Relaxed structures: Mg5Ta3N8

One point defect at a time was put into Mg5Ta3N8: N vacancy (next to 3 Mg and 3 Ta); Mg vacancy (site 1 of 3); Mg vacancy (site 2 of 3). The perfect cell has 32 atoms. Its lattice was held, and the atoms relaxed.

Mg5Ta3N8 (R-3m), relaxed in r2SCAN:
{"group": "R-3m", "cell": {"a": 6.152, "c": 15.166}, "sites": [["Mg", "3a", 0, 0, 0], ["Mg", "3b", 0, 0, 0.5], ["Mg", "9d", 0, 0.5, 0.5], ["N", "6c", 0, 0, 0.2536], ["N", "18h", 0.0106, 0.5053, 0.2551], ["Ta", "9e", 0, 0.5, 0]]}

Mg5Ta3N8 (R-3m), relaxed in PBEsol:
{"group": "R-3m", "cell": {"a": 6.137, "c": 15.143}, "sites": [["Mg", "3a", 0, 0, 0], ["Mg", "3b", 0, 0, 0.5], ["Mg", "9d", 0, 0.5, 0.5], ["N", "6c", 0, 0, 0.2536], ["N", "18h", 0.0104, 0.5052, 0.2551], ["Ta", "9e", 0, 0.5, 0]]}

Mg5Ta3N8 (R-3m), relaxed in r2SCAN+D3(BJ)-ATM:
{"group": "R-3m", "cell": {"a": 6.138, "c": 15.122}, "sites": [["Mg", "3a", 0, 0, 0], ["Mg", "3b", 0, 0, 0.5], ["Mg", "9d", 0, 0.5, 0.5], ["N", "6c", 0, 0, 0.2534], ["N", "18h", 0.0102, 0.5051, 0.255], ["Ta", "9e", 0, 0.5, 0]]}

A neutral N vacancy (next to 3 Mg and 3 Ta) in Mg5Ta3N8 (R-3m), 32-atom cell, relaxed in r2SCAN:
{"group": "R3m", "cell": {"a": 6.152, "c": 30.332}, "sites": [["Mg", "3a", 0, 0, 0.2499], ["Mg", "3a", 0, 0, 0.5002], ["Mg", "3a", 0, 0, 0.7507], ["Mg", "3a", 0, 0, 0.9997], ["Mg", "9b", 0.0076, 0.5038, 0.2499], ["Mg", "9b", 0.1674, 0.3347, 0.0838], ["N", "3a", 0, 0, 0.1256], ["N", "3a", 0, 0, 0.3728], ["N", "3a", 0, 0, 0.6271], ["N", "9b", 0.0091, 0.5045, 0.8732], ["N", "9b", 0.0115, 0.5058, 0.3722], ["N", "9b", 0.171, 0.3421, 0.4606], ["N", "9b", 0.1715, 0.3431, 0.9609], ["Ta", "9b", 0.0001, 0.5001, 0.0003], ["Ta", "9b", 0.1681, 0.3362, 0.8327]]}

A neutral N vacancy (next to 3 Mg and 3 Ta) in Mg5Ta3N8 (R-3m), 32-atom cell, relaxed in PBEsol:
{"group": "R3m", "cell": {"a": 6.137, "c": 30.287}, "sites": [["Mg", "3a", 0, 0, 0.0002], ["Mg", "3a", 0, 0, 0.2494], ["Mg", "3a", 0, 0, 0.4998], ["Mg", "3a", 0, 0, 0.75], ["Mg", "9b", 0.0016, 0.5008, 0.2497], ["Mg", "9b", 0.1698, 0.3396, 0.0833], ["N", "3a", 0, 0, 0.373], ["N", "3a", 0, 0, 0.6271], ["N", "3a", 0, 0, 0.8743], ["N", "9b", 0.0091, 0.5046, 0.8726], ["N", "9b", 0.0094, 0.5047, 0.3725], ["N", "9b", 0.1714, 0.3428, 0.4603], ["N", "9b", 0.1722, 0.3444, 0.961], ["Ta", "9b", 0.0041, 0.502, 0.5007], ["Ta", "9b", 0.1667, 0.3335, 0.333]]}

A neutral N vacancy (next to 3 Mg and 3 Ta) in Mg5Ta3N8 (R-3m), 32-atom cell, relaxed in r2SCAN+D3(BJ)-ATM:
{"group": "R3m", "cell": {"a": 6.138, "c": 30.245}, "sites": [["Mg", "3a", 0, 0, 0.0003], ["Mg", "3a", 0, 0, 0.2493], ["Mg", "3a", 0, 0, 0.4998], ["Mg", "3a", 0, 0, 0.7501], ["Mg", "9b", 0.0014, 0.5007, 0.2495], ["Mg", "9b", 0.1704, 0.3407, 0.0835], ["N", "3a", 0, 0, 0.3729], ["N", "3a", 0, 0, 0.6272], ["N", "3a", 0, 0, 0.8745], ["N", "9b", 0.0084, 0.5042, 0.8728], ["N", "9b", 0.0094, 0.5047, 0.3725], ["N", "9b", 0.171, 0.342, 0.46], ["N", "9b", 0.1722, 0.3445, 0.9611], ["Ta", "9b", 0.0026, 0.5013, 0.5006], ["Ta", "9b", 0.1667, 0.3334, 0.333]]}

A neutral Mg vacancy (site 1 of 3) in Mg5Ta3N8 (R-3m), 32-atom cell, relaxed in r2SCAN:
{"group": "R32", "cell": {"a": 6.152, "c": 30.332}, "sites": [["Mg", "3b", 0, 0, 0.5], ["Mg", "6c", 0, 0, 0.2506], ["Mg", "18f", 0.0094, 0.5172, 0.7469], ["N", "6c", 0, 0, 0.1279], ["N", "6c", 0, 0, 0.372], ["N", "18f", 0.0102, 0.5009, 0.8718], ["N", "18f", 0.0163, 0.4995, 0.3744], ["Ta", "9d", 0, 0.4569, 0], ["Ta", "9e", 0, 0.4736, 0.5]]}

A neutral Mg vacancy (site 1 of 3) in Mg5Ta3N8 (R-3m), 32-atom cell, relaxed in PBEsol:
{"group": "R32", "cell": {"a": 6.137, "c": 30.287}, "sites": [["Mg", "3b", 0, 0, 0.5], ["Mg", "6c", 0, 0, 0.2506], ["Mg", "18f", 0.0092, 0.5157, 0.7469], ["N", "6c", 0, 0, 0.1278], ["N", "6c", 0, 0, 0.3722], ["N", "18f", 0.011, 0.5025, 0.8717], ["N", "18f", 0.0168, 0.5008, 0.3739], ["Ta", "9d", 0, 0.4628, 0], ["Ta", "9e", 0, 0.4787, 0.5]]}

A neutral Mg vacancy (site 1 of 3) in Mg5Ta3N8 (R-3m), 32-atom cell, relaxed in r2SCAN+D3(BJ)-ATM:
{"group": "R32", "cell": {"a": 6.138, "c": 30.245}, "sites": [["Mg", "3b", 0, 0, 0.5], ["Mg", "6c", 0, 0, 0.2506], ["Mg", "18f", 0.0093, 0.5168, 0.7469], ["N", "6c", 0, 0, 0.1278], ["N", "6c", 0, 0, 0.3722], ["N", "18f", 0.01, 0.5011, 0.8718], ["N", "18f", 0.0161, 0.4998, 0.3744], ["Ta", "9d", 0, 0.4578, 0], ["Ta", "9e", 0, 0.4745, 0.5]]}

A neutral Mg vacancy (site 2 of 3) in Mg5Ta3N8 (R-3m), 32-atom cell, relaxed in r2SCAN:
{"group": "R32", "cell": {"a": 6.152, "c": 30.332}, "sites": [["Mg", "3a", 0, 0, 0], ["Mg", "6c", 0, 0, 0.2525], ["Mg", "9d", 0, 0.4892, 0], ["Mg", "9e", 0, 0.4801, 0.5], ["N", "6c", 0, 0, 0.1231], ["N", "6c", 0, 0, 0.3785], ["N", "18f", 0.0011, 0.5028, 0.1203], ["N", "18f", 0.011, 0.515, 0.6231], ["Ta", "18f", 0.005, 0.5314, 0.2484]]}

A neutral Mg vacancy (site 2 of 3) in Mg5Ta3N8 (R-3m), 32-atom cell, relaxed in PBEsol:
{"group": "R32", "cell": {"a": 6.137, "c": 30.287}, "sites": [["Mg", "3b", 0, 0, 0.5], ["Mg", "6c", 0, 0, 0.2476], ["Mg", "9d", 0, 0.484, 0], ["Mg", "9e", 0, 0.4911, 0.5], ["N", "6c", 0, 0, 0.1217], ["N", "6c", 0, 0, 0.3767], ["N", "18f", 0.0033, 0.5029, 0.6203], ["N", "18f", 0.0124, 0.5132, 0.1228], ["Ta", "18f", 0.0048, 0.5245, 0.7484]]}

A neutral Mg vacancy (site 2 of 3) in Mg5Ta3N8 (R-3m), 32-atom cell, relaxed in r2SCAN+D3(BJ)-ATM:
{"group": "R32", "cell": {"a": 6.138, "c": 30.245}, "sites": [["Mg", "3b", 0, 0, 0.5], ["Mg", "6c", 0, 0, 0.2475], ["Mg", "9d", 0, 0.4818, 0], ["Mg", "9e", 0, 0.4898, 0.5], ["N", "6c", 0, 0, 0.1216], ["N", "6c", 0, 0, 0.3767], ["N", "18f", 0.0013, 0.5027, 0.6204], ["N", "18f", 0.0111, 0.5143, 0.1231], ["Ta", "18f", 0.0049, 0.5295, 0.7483]]}
